Relaxed structures: Ga3Al3P5As

In Ga3Al3P5As, one Al atom in 6 (next to 1 As and 3 P) was replaced by Zn, Ge or Sn. All runs used one cell of 24 atoms, in which the atoms and the lattice relaxed.

Ga3Al3P5As (P2), relaxed in r2SCAN+rVV10:
{"group": "P2", "cell": {"a": 5.492, "b": 5.487, "c": 8.67, "beta": 108.46}, "sites": [["Al", "1a", 0, 0.4976, 0], ["Al", "2e", 0.3303, 0.5054, 0.6707], ["As", "1d", 0.5, 0.2509, 0.5], ["Ga", "1c", 0.5, 0.0028, 0], ["Ga", "2e", 0.1607, 0.9945, 0.3299], ["P", "1b", 0, 0.7497, 0.5], ["P", "2e", 0.1667, 0.2496, 0.8342], ["P", "2e", 0.3322, 0.75, 0.1639]]}

Zn substituting for Al (next to 1 As and 3 P) in Ga3Al3P5As (P2), 1 in 6, relaxed in r2SCAN:
24
Lattice="5.4861 -5.5015 -0.007 5.4421 5.4576 -0.0092 -2.7441 0.0093 8.3156" pbc="T T T"
Al 5.484 -2.737 0.006
Ga 8.18 -0.051 -0.009
Ga 2.753 -0.02 -0.002
P 4.11 -4.121 1.365
P 1.371 -1.372 1.378
P 6.841 -1.388 1.376
P 4.092 1.36 1.359
Al 2.713 -2.778 2.739
Ga 0.021 0.032 2.727
Ga 5.486 0.008 2.707
Zn 2.669 2.668 2.687
P 6.817 1.341 4.143
As 4.105 -1.385 4.151
P 1.362 1.37 4.179
As 4.057 4.087 4.155
Al 5.47 2.686 5.549
Al 5.493 -2.798 5.571
Ga 2.693 0.012 5.566
Ga 8.17 -0.003 5.56
P 1.363 -1.386 6.935
P 6.826 -1.39 6.934
P 4.087 1.357 6.934
P 4.104 -4.122 6.964
Al 2.705 2.727 8.305

Zn substituting for Al (next to 1 As and 3 P) in Ga3Al3P5As (P2), 1 in 6, relaxed in PBEsol:
24
Lattice="5.4636 -5.4884 -0.0112 5.431 5.4558 -0.0133 -2.742 0.0066 8.2932" pbc="T T T"
Al 5.466 -2.727 0.004
Ga 2.746 -0.02 -0.002
Ga 8.156 -0.044 -0.014
Al 5.435 2.72 -0.012
P 4.094 -4.113 1.356
P 1.363 -1.363 1.374
P 6.825 -1.381 1.374
P 4.072 1.367 1.356
Al 2.699 -2.774 2.726
Ga 0.02 0.033 2.729
Ga 5.468 0.014 2.693
Zn 2.661 2.662 2.681
As 4.089 -1.376 4.136
P 6.794 1.345 4.125
As 4.036 4.081 4.125
P 1.363 1.375 4.155
Ga 2.677 0.018 5.547
Ga 8.143 0.003 5.537
Al 5.449 2.689 5.529
Al 5.473 -2.795 5.551
P 4.083 -4.115 6.941
P 1.352 -1.377 6.912
P 6.799 -1.377 6.906
P 4.069 1.357 6.911

Zn substituting for Al (next to 1 As and 3 P) in Ga3Al3P5As (P2), 1 in 6, relaxed in r2SCAN+rVV10:
24
Lattice="5.4764 -5.4888 -0.0054 5.4246 5.4371 -0.0083 -2.7354 0.0108 8.2964" pbc="T T T"
Al 5.473 -2.731 0.007
Ga 8.159 -0.058 -0.007
Ga 2.747 -0.021 -0.002
P 4.103 -4.112 1.363
P 1.37 -1.368 1.376
P 6.826 -1.391 1.378
P 4.08 1.353 1.36
Al 2.709 -2.772 2.733
Ga 0.022 0.032 2.718
Ga 5.473 0.004 2.701
Zn 2.661 2.659 2.678
As 4.098 -1.383 4.144
P 6.8 1.33 4.136
As 4.043 4.07 4.146
P 1.361 1.364 4.17
Ga 8.15 -0.008 5.548
Al 5.456 2.674 5.537
Al 5.483 -2.793 5.558
Ga 2.688 0.01 5.554
P 1.362 -1.382 6.921
P 6.812 -1.391 6.921
P 4.078 1.348 6.921
P 4.099 -4.115 6.951
Al 2.698 2.717 8.287

Ge substituting for Al (next to 1 As and 3 P) in Ga3Al3P5As (P2), 1 in 6, relaxed in r2SCAN:
24
Lattice="5.5664 -5.5525 -0.0027 5.5133 5.4993 0.0007 -2.7712 0.0157 8.1782" pbc="T T T"
Ga 2.773 -0.03 0
Al 5.539 2.741 0.004
P 4.166 -4.157 1.336
P 1.395 -1.39 1.361
P 6.878 -1.375 1.356
P 4.19 1.322 1.353
Ge 2.713 2.715 2.644
Al 2.757 -2.807 2.694
Ga 0.024 0.038 2.662
Ga 5.573 0.011 2.719
As 4.165 -1.407 4.096
P 1.361 1.368 4.088
P 6.927 1.351 4.103
As 4.141 4.134 4.094
Al 5.581 -2.812 5.484
Ga 2.754 0.023 5.47
Ga 8.274 -0.008 5.493
Al 5.558 2.699 5.478
P 4.183 -4.162 6.846
P 1.388 -1.375 6.812
P 6.932 -1.422 6.842
P 4.149 1.365 6.837
Al 2.772 -2.76 8.163
Ga 5.533 -0.035 8.176

Ge substituting for Al (next to 1 As and 3 P) in Ga3Al3P5As (P2), 1 in 6, relaxed in PBEsol:
24
Lattice="5.5506 -5.5354 0.0053 5.5107 5.4955 0.0089 -2.7547 0.0126 8.1538" pbc="T T T"
Ga 2.761 -0.025 0.005
Al 5.526 2.748 0.013
P 4.155 -4.148 1.332
P 1.39 -1.385 1.357
P 6.879 -1.377 1.363
P 4.169 1.332 1.358
Ga 0.03 0.044 2.648
Al 2.748 -2.801 2.686
Ga 5.566 0.02 2.723
Ge 2.724 2.722 2.659
As 4.158 -1.402 4.089
P 1.37 1.364 4.072
P 6.921 1.354 4.103
As 4.157 4.134 4.095
Al 5.58 -2.8 5.476
Ga 2.758 0.031 5.461
Ga 8.267 0.004 5.49
Al 5.564 2.697 5.488
P 4.183 -4.155 6.827
P 1.398 -1.364 6.802
P 6.929 -1.41 6.829
P 4.148 1.36 6.835
Al 2.78 -2.755 8.143
Ga 5.54 -0.032 8.161

Ge substituting for Al (next to 1 As and 3 P) in Ga3Al3P5As (P2), 1 in 6, relaxed in r2SCAN+rVV10:
24
Lattice="5.5521 -5.5346 -0.0013 5.502 5.4845 0.0026 -2.7624 0.0154 8.1516" pbc="T T T"
Ga 2.765 -0.028 0.002
Al 5.525 2.735 0.007
P 4.156 -4.145 1.331
P 1.391 -1.384 1.357
P 6.865 -1.374 1.355
P 4.176 1.322 1.353
Ge 2.709 2.71 2.641
Al 2.75 -2.799 2.685
Ga 0.026 0.039 2.65
Ga 5.561 0.013 2.715
As 4.155 -1.402 4.084
P 6.912 1.348 4.093
P 1.361 1.365 4.071
As 4.136 4.123 4.082
Al 5.57 -2.801 5.466
Ga 2.75 0.026 5.453
Ga 8.257 -0.007 5.477
Al 5.548 2.693 5.466
P 4.175 -4.151 6.822
P 1.388 -1.367 6.792
P 6.918 -1.415 6.821
P 4.14 1.359 6.82
Al 2.769 -2.753 8.136
Ga 5.524 -0.035 8.151

Sn substituting for Al (next to 1 As and 3 P) in Ga3Al3P5As (P2), 1 in 6, relaxed in r2SCAN:
24
Lattice="5.5913 -5.5709 0.0095 5.5464 5.5259 0.0082 -2.7712 0.0102 8.2533" pbc="T T T"
P 6.86 -1.307 1.292
P 4.28 1.268 1.277
P 4.181 -4.176 1.369
P 1.403 -1.402 1.377
Al 2.772 -2.817 2.722
Ga 0.03 0.039 2.682
Sn 2.746 2.738 2.688
Ga 5.601 0.016 2.766
As 4.19 -1.421 4.143
P 6.978 1.356 4.143
P 1.31 1.302 4.219
As 4.247 4.225 4.226
Al 5.629 2.707 5.538
Al 5.591 -2.822 5.581
Ga 2.776 -0.008 5.558
Ga 8.323 0.03 5.588
P 1.408 -1.417 6.89
P 6.978 -1.421 6.918
P 4.194 1.381 6.876
P 4.197 -4.169 6.954
Ga 0.008 -0.045 8.232
Ga 5.583 0.004 8.231
Al 2.825 2.776 8.231
Al 2.771 -2.78 8.258

Sn substituting for Al (next to 1 As and 3 P) in Ga3Al3P5As (P2), 1 in 6, relaxed in PBEsol:
24
Lattice="5.5617 -5.5329 0.0072 5.5495 5.5207 0.0038 -2.7696 0.0004 8.2564" pbc="T T T"
Al 5.526 -2.767 0.006
P 6.857 -1.294 1.289
P 4.256 1.287 1.271
P 4.154 -4.151 1.358
P 1.393 -1.389 1.369
Al 2.752 -2.801 2.719
Ga 0.028 0.04 2.674
Sn 2.754 2.737 2.722
Ga 5.587 0.033 2.758
As 4.172 -1.4 4.132
P 6.961 1.37 4.133
P 1.304 1.289 4.215
As 4.261 4.235 4.233
Al 5.624 2.704 5.549
Al 5.564 -2.797 5.577
Ga 2.766 -0.005 5.561
Ga 8.296 0.059 5.587
P 4.172 -4.143 6.948
P 1.399 -1.402 6.894
P 6.953 -1.393 6.902
P 4.179 1.381 6.877
Ga -0.002 -0.046 8.235
Ga 5.567 0.011 8.228
Al 2.814 2.776 8.23

Sn substituting for Al (next to 1 As and 3 P) in Ga3Al3P5As (P2), 1 in 6, relaxed in r2SCAN+rVV10:
24
Lattice="5.5791 -5.5578 0.0097 5.5313 5.5099 0.0109 -2.7622 0.0128 8.2233" pbc="T T T"
P 6.843 -1.307 1.291
P 4.268 1.263 1.276
P 4.171 -4.168 1.364
P 1.399 -1.398 1.374
Al 2.766 -2.811 2.712
Ga 0.032 0.042 2.669
Sn 2.742 2.733 2.678
Ga 5.587 0.015 2.762
As 4.18 -1.418 4.131
P 6.962 1.35 4.132
P 1.309 1.301 4.2
As 4.237 4.215 4.214
Ga 2.771 -0.006 5.537
Al 5.616 2.698 5.521
Al 5.58 -2.813 5.561
Ga 8.304 0.029 5.571
P 4.191 -4.16 6.93
P 1.406 -1.41 6.865
P 6.963 -1.418 6.896
P 4.183 1.376 6.854
Al 2.767 -2.773 8.227
Ga 0.009 -0.043 8.203
Ga 5.571 0.003 8.203
Al 2.819 2.77 8.204
